Relaxed structures: C20H8S2

Hydrostatic pressure was applied to C20H8S2. The atoms and the lattice relaxed at each pressure.

C20H8S2 (P21/c), relaxed in HSE06+D3(BJ):
{"group": "P2_1/c", "cell": {"a": 9.586, "b": 4.304, "c": 16.996, "beta": 115.93}, "sites": [["C", "4e", 0.1737, 0.6441, 0.8161], ["C", "4e", 0.201, 0.6598, 0.3881], ["C", "4e", 0.2418, 0.1979, 0.0169], ["C", "4e", 0.2599, 0.1033, 0.587], ["C", "4e", 0.2966, 0.5318, 0.802], ["C", "4e", 0.3533, 0.5885, 0.4417], ["C", "4e", 0.3756, 0.1075, 0.0121], ["C", "4e", 0.4067, 0.0092, 0.6469], ["C", "4e", 0.4546, 0.6048, 0.8578], ["C", "4e", 0.4771, 0.7003, 0.428], ["H", "4e", 0.0569, 0.5771, 0.7714], ["H", "4e", 0.1603, 0.0189, 0.5947], ["H", "4e", 0.2705, 0.1191, 0.2463], ["H", "4e", 0.4147, 0.6449, 0.199], ["S", "4e", 0.0824, 0.0266, 0.929]]}

C20H8S2 (P21/c), at 1.5 GPa, relaxed in r2SCAN+D3(BJ) (doubtful: two programs disagree under rVV10):
{"group": "P2_1/c", "cell": {"a": 9.48, "b": 3.997, "c": 17.083, "beta": 116.42}, "sites": [["C", "4e", 0.1658, 0.6442, 0.8112], ["C", "4e", 0.195, 0.6597, 0.3857], ["C", "4e", 0.239, 0.2021, 0.0188], ["C", "4e", 0.2588, 0.0973, 0.5911], ["C", "4e", 0.29, 0.5305, 0.7957], ["C", "4e", 0.3505, 0.5881, 0.4405], ["C", "4e", 0.3745, 0.1094, 0.0131], ["C", "4e", 0.4091, 0.0041, 0.6526], ["C", "4e", 0.4509, 0.602, 0.8529], ["C", "4e", 0.4752, 0.7015, 0.4257], ["H", "4e", 0.0469, 0.5773, 0.7658], ["H", "4e", 0.1586, 0.0093, 0.5996], ["H", "4e", 0.2622, 0.1215, 0.2381], ["H", "4e", 0.4182, 0.6514, 0.2064], ["S", "4e", 0.0755, 0.0288, 0.9286]]}

C20H8S2 (P21/c), at 1.5 GPa, relaxed in rVV10 (doubtful: two programs disagree under rVV10):
{"group": "P2_1/c", "cell": {"a": 9.489, "b": 4.004, "c": 17.145, "beta": 116.2}, "sites": [["C", "4e", 0.1652, 0.6456, 0.8106], ["C", "4e", 0.1943, 0.6587, 0.3853], ["C", "4e", 0.2379, 0.2038, 0.0191], ["C", "4e", 0.2572, 0.0964, 0.5916], ["C", "4e", 0.2901, 0.5312, 0.795], ["C", "4e", 0.35, 0.5874, 0.4404], ["C", "4e", 0.3737, 0.1101, 0.0131], ["C", "4e", 0.408, 0.0038, 0.6532], ["C", "4e", 0.4515, 0.602, 0.8525], ["C", "4e", 0.4755, 0.7015, 0.4255], ["H", "4e", 0.0459, 0.5794, 0.7651], ["H", "4e", 0.1563, 0.009, 0.6002], ["H", "4e", 0.2627, 0.1205, 0.2373], ["H", "4e", 0.417, 0.6512, 0.2073], ["S", "4e", 0.0731, 0.0307, 0.9283]]}

C20H8S2 (P21/c), at 1.5 GPa, relaxed in r2SCAN+D3(BJ)-ATM:
{"group": "P2_1/c", "cell": {"a": 9.502, "b": 4.014, "c": 17.113, "beta": 116.4}, "sites": [["C", "4e", 0.1669, 0.6448, 0.8116], ["C", "4e", 0.1959, 0.6594, 0.3858], ["C", "4e", 0.2394, 0.2014, 0.0186], ["C", "4e", 0.2589, 0.0984, 0.5906], ["C", "4e", 0.291, 0.5314, 0.7962], ["C", "4e", 0.3509, 0.588, 0.4406], ["C", "4e", 0.3746, 0.109, 0.0129], ["C", "4e", 0.4088, 0.0054, 0.652], ["C", "4e", 0.4515, 0.6029, 0.8534], ["C", "4e", 0.4755, 0.701, 0.4259], ["H", "4e", 0.0484, 0.578, 0.7661], ["H", "4e", 0.1588, 0.0109, 0.599], ["H", "4e", 0.2635, 0.1204, 0.2389], ["H", "4e", 0.4177, 0.6498, 0.2057], ["S", "4e", 0.0764, 0.0286, 0.9285]]}

C20H8S2 (P21/c), at 1.5 GPa, relaxed in HSE06+D3(BJ):
{"group": "P2_1/c", "cell": {"a": 9.436, "b": 4.01, "c": 17.023, "beta": 116.16}, "sites": [["C", "4e", 0.1668, 0.6475, 0.8113], ["C", "4e", 0.1953, 0.6569, 0.3857], ["C", "4e", 0.2382, 0.2027, 0.0184], ["C", "4e", 0.2576, 0.0978, 0.5908], ["C", "4e", 0.2911, 0.5335, 0.7959], ["C", "4e", 0.3505, 0.5871, 0.4404], ["C", "4e", 0.374, 0.11, 0.013], ["C", "4e", 0.4074, 0.0059, 0.6522], ["C", "4e", 0.4521, 0.6038, 0.8532], ["C", "4e", 0.4758, 0.701, 0.4257], ["H", "4e", 0.0478, 0.5817, 0.7656], ["H", "4e", 0.1569, 0.0103, 0.5993], ["H", "4e", 0.2638, 0.1178, 0.2384], ["H", "4e", 0.416, 0.6486, 0.2061], ["S", "4e", 0.0756, 0.0316, 0.9284]]}

C20H8S2 (P21/c), at 3 GPa, relaxed in r2SCAN+D3(BJ) (doubtful: two programs disagree under rVV10):
{"group": "P2_1/c", "cell": {"a": 9.517, "b": 3.682, "c": 17.574, "beta": 116.8}, "sites": [["C", "4e", 0.1662, 0.6896, 0.805], ["C", "4e", 0.1948, 0.6335, 0.3819], ["C", "4e", 0.2389, 0.2007, 0.019], ["C", "4e", 0.2589, 0.1134, 0.5934], ["C", "4e", 0.2901, 0.5786, 0.7891], ["C", "4e", 0.3504, 0.5749, 0.4387], ["C", "4e", 0.3744, 0.1074, 0.0133], ["C", "4e", 0.4092, 0.0368, 0.6569], ["C", "4e", 0.4509, 0.634, 0.8485], ["C", "4e", 0.4752, 0.6856, 0.4235], ["H", "4e", 0.0477, 0.6371, 0.7573], ["H", "4e", 0.159, 0.0252, 0.6023], ["H", "4e", 0.2619, 0.0583, 0.2294], ["H", "4e", 0.4183, 0.6045, 0.2127], ["S", "4e", 0.0754, 0.046, 0.926]]}

C20H8S2 (P21/c), at 3 GPa, relaxed in rVV10 (doubtful: two programs disagree under rVV10):
{"group": "P2_1/c", "cell": {"a": 9.535, "b": 3.697, "c": 17.664, "beta": 116.74}, "sites": [["C", "4e", 0.1658, 0.6921, 0.8043], ["C", "4e", 0.1941, 0.6321, 0.3812], ["C", "4e", 0.2376, 0.202, 0.0186], ["C", "4e", 0.257, 0.1131, 0.5931], ["C", "4e", 0.2906, 0.5803, 0.7887], ["C", "4e", 0.35, 0.5741, 0.4384], ["C", "4e", 0.3736, 0.108, 0.0131], ["C", "4e", 0.4078, 0.0373, 0.6569], ["C", "4e", 0.4517, 0.6346, 0.8485], ["C", "4e", 0.4756, 0.6852, 0.4235], ["H", "4e", 0.0469, 0.6413, 0.7562], ["H", "4e", 0.1564, 0.0258, 0.6019], ["H", "4e", 0.2627, 0.0563, 0.2289], ["H", "4e", 0.4168, 0.6027, 0.2129], ["S", "4e", 0.073, 0.0481, 0.9251]]}

C20H8S2 (P21/c), at 3 GPa, relaxed in r2SCAN+D3(BJ)-ATM:
{"group": "P2_1/c", "cell": {"a": 9.538, "b": 3.693, "c": 17.607, "beta": 116.87}, "sites": [["C", "4e", 0.1669, 0.6906, 0.805], ["C", "4e", 0.1954, 0.6331, 0.3817], ["C", "4e", 0.2391, 0.1999, 0.0185], ["C", "4e", 0.2588, 0.1151, 0.5928], ["C", "4e", 0.2908, 0.5802, 0.7893], ["C", "4e", 0.3507, 0.5746, 0.4386], ["C", "4e", 0.3745, 0.1069, 0.0131], ["C", "4e", 0.4089, 0.0389, 0.6565], ["C", "4e", 0.4514, 0.6357, 0.8488], ["C", "4e", 0.4754, 0.6848, 0.4236], ["H", "4e", 0.0486, 0.6381, 0.7572], ["H", "4e", 0.159, 0.0274, 0.6015], ["H", "4e", 0.2628, 0.0563, 0.2298], ["H", "4e", 0.4179, 0.6018, 0.2122], ["S", "4e", 0.076, 0.0458, 0.9255]]}

C20H8S2 (P21/c), at 3 GPa, relaxed in HSE06+D3(BJ):
{"group": "P2_1/c", "cell": {"a": 9.471, "b": 3.683, "c": 17.545, "beta": 116.68}, "sites": [["C", "4e", 0.1664, 0.6926, 0.8051], ["C", "4e", 0.1946, 0.6309, 0.3819], ["C", "4e", 0.2381, 0.201, 0.0186], ["C", "4e", 0.258, 0.1143, 0.5932], ["C", "4e", 0.2904, 0.5814, 0.7893], ["C", "4e", 0.3502, 0.5739, 0.4385], ["C", "4e", 0.374, 0.108, 0.0133], ["C", "4e", 0.408, 0.0387, 0.6566], ["C", "4e", 0.4515, 0.6359, 0.8487], ["C", "4e", 0.4754, 0.6849, 0.4234], ["H", "4e", 0.0476, 0.6409, 0.7573], ["H", "4e", 0.1576, 0.0267, 0.602], ["H", "4e", 0.2624, 0.055, 0.2296], ["H", "4e", 0.4169, 0.6021, 0.2124], ["S", "4e", 0.0752, 0.0485, 0.9259]]}

C20H8S2 (P21/c), at 4.5 GPa, relaxed in r2SCAN+D3(BJ) (doubtful: two programs disagree under rVV10):
{"group": "P2_1/c", "cell": {"a": 9.488, "b": 3.579, "c": 17.527, "beta": 117.23}, "sites": [["C", "4e", 0.1649, 0.6944, 0.8016], ["C", "4e", 0.1931, 0.6318, 0.3794], ["C", "4e", 0.2368, 0.202, 0.0178], ["C", "4e", 0.2567, 0.1122, 0.593], ["C", "4e", 0.2897, 0.5821, 0.7862], ["C", "4e", 0.3496, 0.5746, 0.4375], ["C", "4e", 0.3734, 0.1079, 0.0129], ["C", "4e", 0.4079, 0.0373, 0.6578], ["C", "4e", 0.4513, 0.6345, 0.8471], ["C", "4e", 0.4753, 0.6857, 0.4228], ["H", "4e", 0.0459, 0.647, 0.7523], ["H", "4e", 0.1563, 0.0235, 0.6017], ["H", "4e", 0.2612, 0.0525, 0.2257], ["H", "4e", 0.4169, 0.6018, 0.2142], ["S", "4e", 0.0728, 0.0477, 0.9234]]}

C20H8S2 (P21/c), at 4.5 GPa, relaxed in rVV10 (doubtful: two programs disagree under rVV10):
{"group": "P2_1/c", "cell": {"a": 9.505, "b": 3.599, "c": 17.618, "beta": 117.12}, "sites": [["C", "4e", 0.1645, 0.6948, 0.8013], ["C", "4e", 0.1925, 0.6313, 0.3791], ["C", "4e", 0.2357, 0.2034, 0.0177], ["C", "4e", 0.2552, 0.1111, 0.5928], ["C", "4e", 0.29, 0.5813, 0.7862], ["C", "4e", 0.3492, 0.5743, 0.4374], ["C", "4e", 0.3727, 0.1087, 0.0127], ["C", "4e", 0.4067, 0.0361, 0.6576], ["C", "4e", 0.4519, 0.6336, 0.8472], ["C", "4e", 0.4756, 0.6859, 0.4229], ["H", "4e", 0.0452, 0.6481, 0.7521], ["H", "4e", 0.154, 0.0231, 0.6014], ["H", "4e", 0.2619, 0.0542, 0.2257], ["H", "4e", 0.4156, 0.6027, 0.2142], ["S", "4e", 0.0706, 0.0492, 0.9229]]}

C20H8S2 (P21/c), at 4.5 GPa, relaxed in r2SCAN+D3(BJ)-ATM:
{"group": "P2_1/c", "cell": {"a": 9.503, "b": 3.588, "c": 17.563, "beta": 117.27}, "sites": [["C", "4e", 0.1654, 0.6954, 0.8017], ["C", "4e", 0.1935, 0.6311, 0.3794], ["C", "4e", 0.2371, 0.2014, 0.0176], ["C", "4e", 0.2568, 0.1135, 0.5926], ["C", "4e", 0.2901, 0.5835, 0.7865], ["C", "4e", 0.3498, 0.5742, 0.4375], ["C", "4e", 0.3736, 0.1075, 0.0127], ["C", "4e", 0.4078, 0.0389, 0.6574], ["C", "4e", 0.4515, 0.636, 0.8473], ["C", "4e", 0.4754, 0.6849, 0.4229], ["H", "4e", 0.0466, 0.6477, 0.7525], ["H", "4e", 0.1565, 0.025, 0.6012], ["H", "4e", 0.2618, 0.051, 0.226], ["H", "4e", 0.4167, 0.6001, 0.2138], ["S", "4e", 0.0733, 0.0479, 0.9232]]}

C20H8S2 (P21/c), at 4.5 GPa, relaxed in HSE06+D3(BJ):
{"group": "P2_1/c", "cell": {"a": 9.445, "b": 3.572, "c": 17.505, "beta": 117.14}, "sites": [["C", "4e", 0.165, 0.6971, 0.8016], ["C", "4e", 0.1928, 0.6294, 0.3795], ["C", "4e", 0.2361, 0.2021, 0.0176], ["C", "4e", 0.256, 0.1132, 0.5929], ["C", "4e", 0.2898, 0.5846, 0.7864], ["C", "4e", 0.3494, 0.5738, 0.4374], ["C", "4e", 0.3731, 0.1084, 0.0129], ["C", "4e", 0.4069, 0.0391, 0.6576], ["C", "4e", 0.4517, 0.6363, 0.8472], ["C", "4e", 0.4755, 0.685, 0.4227], ["H", "4e", 0.0457, 0.6507, 0.7523], ["H", "4e", 0.1551, 0.0251, 0.6016], ["H", "4e", 0.2616, 0.0497, 0.2259], ["H", "4e", 0.4157, 0.5998, 0.214], ["S", "4e", 0.0726, 0.0499, 0.9234]]}
